Relaxed structures: Sc4Al3N7

In Sc4Al3N7, every Sc atom was replaced by Ga, Y, Lu or Bi. Each began in the structure of Sc4Al3N7, and the atoms and the lattice relaxed within its symmetry.

Sc4Al3N7 (R3m), relaxed in PBEsol:
{"group": "R3m", "cell": {"a": 3.045, "c": 51.971}, "sites": [["Al", "3a", 0, 0, 0.4304], ["Al", "3a", 0, 0, 0.569], ["Al", "3a", 0, 0, 0.8576], ["N", "3a", 0, 0, 0.0754], ["N", "3a", 0, 0, 0.2133], ["N", "3a", 0, 0, 0.3582], ["N", "3a", 0, 0, 0.5027], ["N", "3a", 0, 0, 0.6411], ["N", "3a", 0, 0, 0.7855], ["N", "3a", 0, 0, 0.9239], ["Sc", "3a", 0, 0, 0.144], ["Sc", "3a", 0, 0, 0.2825], ["Sc", "3a", 0, 0, 0.7168], ["Sc", "3a", 0, 0, 0.9996]]}

Sc4Al3N7 (R3m), relaxed in HISS:
{"group": "R3m", "cell": {"a": 3.039, "c": 51.914}, "sites": [["Al", "3a", 0, 0, 0.1422], ["Al", "3a", 0, 0, 0.4313], ["Al", "3a", 0, 0, 0.5695], ["N", "3a", 0, 0, 0.0763], ["N", "3a", 0, 0, 0.2144], ["N", "3a", 0, 0, 0.3591], ["N", "3a", 0, 0, 0.4972], ["N", "3a", 0, 0, 0.6418], ["N", "3a", 0, 0, 0.7868], ["N", "3a", 0, 0, 0.9245], ["Sc", "3a", 0, 0, 0.0004], ["Sc", "3a", 0, 0, 0.2831], ["Sc", "3a", 0, 0, 0.7178], ["Sc", "3a", 0, 0, 0.8558]]}

Ga4Al3N7 (R3m), relaxed in PBEsol:
{"group": "R3m", "cell": {"a": 2.932, "c": 50.318}, "sites": [["Al", "3a", 0, 0, 0.1425], ["Al", "3a", 0, 0, 0.4296], ["Al", "3a", 0, 0, 0.5707], ["Ga", "3a", 0, 0, 0.0002], ["Ga", "3a", 0, 0, 0.2848], ["Ga", "3a", 0, 0, 0.7156], ["Ga", "3a", 0, 0, 0.8566], ["N", "3a", 0, 0, 0.0736], ["N", "3a", 0, 0, 0.2146], ["N", "3a", 0, 0, 0.3579], ["N", "3a", 0, 0, 0.4986], ["N", "3a", 0, 0, 0.6425], ["N", "3a", 0, 0, 0.7861], ["N", "3a", 0, 0, 0.9268]]}

Ga4Al3N7 (R3m), relaxed in HISS:
{"group": "R3m", "cell": {"a": 2.905, "c": 49.864}, "sites": [["Al", "3a", 0, 0, 0.4293], ["Al", "3a", 0, 0, 0.5704], ["Al", "3a", 0, 0, 0.8575], ["Ga", "3a", 0, 0, 0.1434], ["Ga", "3a", 0, 0, 0.2845], ["Ga", "3a", 0, 0, 0.7152], ["Ga", "3a", 0, 0, 0.9998], ["N", "3a", 0, 0, 0.0731], ["N", "3a", 0, 0, 0.2139], ["N", "3a", 0, 0, 0.3575], ["N", "3a", 0, 0, 0.5013], ["N", "3a", 0, 0, 0.6422], ["N", "3a", 0, 0, 0.7855], ["N", "3a", 0, 0, 0.9266]]}

Y4Al3N7 (R3m), relaxed in HISS:
{"group": "R3m", "cell": {"a": 3.219, "c": 54.724}, "sites": [["Al", "3a", 0, 0, 0.4321], ["Al", "3a", 0, 0, 0.5665], ["Al", "3a", 0, 0, 0.8584], ["N", "3a", 0, 0, 0.0785], ["N", "3a", 0, 0, 0.2124], ["N", "3a", 0, 0, 0.3591], ["N", "3a", 0, 0, 0.5048], ["N", "3a", 0, 0, 0.6394], ["N", "3a", 0, 0, 0.7858], ["N", "3a", 0, 0, 0.92], ["Y", "3a", 0, 0, 0.1453], ["Y", "3a", 0, 0, 0.2795], ["Y", "3a", 0, 0, 0.719], ["Y", "3a", 0, 0, 0.9993]]}

Lu4Al3N7 (R3m), relaxed in r2SCAN:
{"group": "R3m", "cell": {"a": 3.167, "c": 53.961}, "sites": [["Al", "3a", 0, 0, 0.4314], ["Al", "3a", 0, 0, 0.5675], ["Al", "3a", 0, 0, 0.8582], ["Lu", "3a", 0, 0, 0.1448], ["Lu", "3a", 0, 0, 0.2807], ["Lu", "3a", 0, 0, 0.7181], ["Lu", "3a", 0, 0, 0.9994], ["N", "3a", 0, 0, 0.0773], ["N", "3a", 0, 0, 0.2128], ["N", "3a", 0, 0, 0.3587], ["N", "3a", 0, 0, 0.5041], ["N", "3a", 0, 0, 0.6401], ["N", "3a", 0, 0, 0.7855], ["N", "3a", 0, 0, 0.9215]]}

Lu4Al3N7 (R3m), relaxed in HISS:
{"group": "R3m", "cell": {"a": 3.162, "c": 53.844}, "sites": [["Al", "3a", 0, 0, 0.4315], ["Al", "3a", 0, 0, 0.5672], ["Al", "3a", 0, 0, 0.8582], ["Lu", "3a", 0, 0, 0.1449], ["Lu", "3a", 0, 0, 0.2804], ["Lu", "3a", 0, 0, 0.7183], ["Lu", "3a", 0, 0, 0.9994], ["N", "3a", 0, 0, 0.0775], ["N", "3a", 0, 0, 0.2127], ["N", "3a", 0, 0, 0.3588], ["N", "3a", 0, 0, 0.5043], ["N", "3a", 0, 0, 0.6399], ["N", "3a", 0, 0, 0.7856], ["N", "3a", 0, 0, 0.9212]]}

Lu4Al3N7 (R3m), relaxed in HSE06:
{"group": "R3m", "cell": {"a": 3.174, "c": 53.974}, "sites": [["Al", "3a", 0, 0, 0.1418], ["Al", "3a", 0, 0, 0.4327], ["Al", "3a", 0, 0, 0.5685], ["Lu", "3a", 0, 0, 0.0006], ["Lu", "3a", 0, 0, 0.2818], ["Lu", "3a", 0, 0, 0.7195], ["Lu", "3a", 0, 0, 0.8551], ["N", "3a", 0, 0, 0.0788], ["N", "3a", 0, 0, 0.2144], ["N", "3a", 0, 0, 0.36], ["N", "3a", 0, 0, 0.4958], ["N", "3a", 0, 0, 0.6412], ["N", "3a", 0, 0, 0.7873], ["N", "3a", 0, 0, 0.9225]]}

Ga4Al3N7 (R3m), held on the lattice of Sc4Al3N7, relaxed in PBEsol:
{"group": "R3m", "cell": {"a": 3.045, "c": 51.971}, "sites": [["Al", "3a", 0, 0, 0.1426], ["Al", "3a", 0, 0, 0.4296], ["Al", "3a", 0, 0, 0.5708], ["Ga", "3a", 0, 0, 0.0002], ["Ga", "3a", 0, 0, 0.2848], ["Ga", "3a", 0, 0, 0.7155], ["Ga", "3a", 0, 0, 0.8567], ["N", "3a", 0, 0, 0.0735], ["N", "3a", 0, 0, 0.2147], ["N", "3a", 0, 0, 0.3579], ["N", "3a", 0, 0, 0.4986], ["N", "3a", 0, 0, 0.6425], ["N", "3a", 0, 0, 0.7861], ["N", "3a", 0, 0, 0.9268]]}

Ga4Al3N7 (R3m), held on the lattice of Sc4Al3N7, relaxed in r2SCAN:
{"group": "R3m", "cell": {"a": 3.054, "c": 52.212}, "sites": [["Al", "3a", 0, 0, 0.4292], ["Al", "3a", 0, 0, 0.5704], ["Al", "3a", 0, 0, 0.8574], ["Ga", "3a", 0, 0, 0.1433], ["Ga", "3a", 0, 0, 0.2845], ["Ga", "3a", 0, 0, 0.7151], ["Ga", "3a", 0, 0, 0.9998], ["N", "3a", 0, 0, 0.0732], ["N", "3a", 0, 0, 0.2139], ["N", "3a", 0, 0, 0.3575], ["N", "3a", 0, 0, 0.5014], ["N", "3a", 0, 0, 0.6422], ["N", "3a", 0, 0, 0.7853], ["N", "3a", 0, 0, 0.9265]]}

Ga4Al3N7 (R3m), held on the lattice of Sc4Al3N7, relaxed in HISS:
{"group": "R3m", "cell": {"a": 3.039, "c": 51.913}, "sites": [["Al", "3a", 0, 0, 0.1426], ["Al", "3a", 0, 0, 0.4295], ["Al", "3a", 0, 0, 0.5708], ["Ga", "3a", 0, 0, 0.0001], ["Ga", "3a", 0, 0, 0.2849], ["Ga", "3a", 0, 0, 0.7154], ["Ga", "3a", 0, 0, 0.8567], ["N", "3a", 0, 0, 0.0732], ["N", "3a", 0, 0, 0.2145], ["N", "3a", 0, 0, 0.3578], ["N", "3a", 0, 0, 0.4988], ["N", "3a", 0, 0, 0.6425], ["N", "3a", 0, 0, 0.786], ["N", "3a", 0, 0, 0.927]]}

Ga4Al3N7 (R3m), held on the lattice of Sc4Al3N7, relaxed in HSE06:
{"group": "R3m", "cell": {"a": 3.049, "c": 52.053}, "sites": [["Al", "3a", 0, 0, 0.1425], ["Al", "3a", 0, 0, 0.4296], ["Al", "3a", 0, 0, 0.5708], ["Ga", "3a", 0, 0, 0.0002], ["Ga", "3a", 0, 0, 0.2849], ["Ga", "3a", 0, 0, 0.7155], ["Ga", "3a", 0, 0, 0.8567], ["N", "3a", 0, 0, 0.0735], ["N", "3a", 0, 0, 0.2146], ["N", "3a", 0, 0, 0.3578], ["N", "3a", 0, 0, 0.4987], ["N", "3a", 0, 0, 0.6425], ["N", "3a", 0, 0, 0.7861], ["N", "3a", 0, 0, 0.9269]]}
